Relaxed structures: LiLaVO4

Films of LiLaVO4 with (100) faces were cut to different thicknesses. Each has the bulk's composition, and bare surfaces. The in-plane lattice was held at the bulk's, and all atoms relaxed.

LiLaVO4 (P4/nmm), spin-polarized, relaxed in PBE:
{"group": "P4/nmm", "origin": 2, "cell": {"a": 3.795, "c": 11.676}, "sites": [["La", "2c", 0.25, 0.25, 0.1235], ["Li", "2b", 0.25, 0.75, 0.5], ["O", "2c", 0.25, 0.25, 0.5574], ["O", "2c", 0.25, 0.25, 0.9178], ["O", "4f", 0.25, 0.75, 0.2634], ["V", "2c", 0.25, 0.25, 0.7073]]}

The (100) surface of LiLaVO4 (P4/nmm), 3.8 Å film, spin-polarized, relaxed in PBE:
14
Lattice="11.6752 0 0 0 3.7953 0 0 0 14.8973" pbc="T T F"
O 2.144 1.898 5.346
La 0.869 0 6.038
V 3.009 1.898 6.995
O 2.949 0 7.143
O 10.51 0 7.123
O 4.751 1.898 7.225
Li 5.002 0 7.3
Li 6.673 1.898 7.598
O 6.925 0 7.673
O 1.165 1.898 7.775
O 8.726 1.898 7.755
V 8.666 0 7.902
La 10.806 1.898 8.859
O 9.531 0 9.552

The (100) surface of LiLaVO4 (P4/nmm), 5.7 Å film, spin-polarized, relaxed in PBE:
21
Lattice="11.6752 0 0 0 3.7953 0 0 0 16.7946" pbc="T T F"
O 6.566 0 6.448
O 8.555 1.898 6.393
O 2.823 1.898 6.527
La 1.419 0 6.609
V 8.283 0 6.612
Li 6.092 1.898 6.642
O 10.848 0 6.819
O 3.157 0 8.397
Li 5.509 0 8.397
O 8.504 0 8.397
O 1.025 1.898 8.397
V 3.33 1.898 8.397
O 5.141 1.898 8.397
La 10.327 1.898 8.397
O 10.848 0 9.976
La 1.419 0 10.185
V 8.283 0 10.182
Li 6.092 1.898 10.152
O 6.566 0 10.347
O 2.823 1.898 10.267
O 8.555 1.898 10.402

The (100) surface of LiLaVO4 (P4/nmm), 7.6 Å film, spin-polarized, relaxed in PBE:
28
Lattice="11.6752 0 0 0 3.7953 0 0 0 18.6919" pbc="T T F"
O 6.64 0 6.291
Li 6.222 1.898 6.381
O 8.614 1.898 6.351
O 2.833 1.898 6.494
V 8.355 0 6.608
La 1.367 0 6.73
O 10.719 0 6.927
V 3.536 1.898 8.227
O 5.268 1.898 8.21
Li 6.147 0 8.33
O 3.092 0 8.366
O 0.944 1.898 8.413
La 10.212 1.898 8.367
O 8.337 0 8.451
O 3.338 1.898 10.241
La 1.463 0 10.325
O 10.732 0 10.279
O 8.584 1.898 10.326
Li 5.528 1.898 10.362
O 6.407 0 10.481
V 8.139 0 10.465
O 0.956 1.898 11.765
La 10.308 1.898 11.962
V 3.32 1.898 12.084
O 8.842 0 12.198
O 3.061 0 12.341
Li 5.453 0 12.311
O 5.035 1.898 12.401
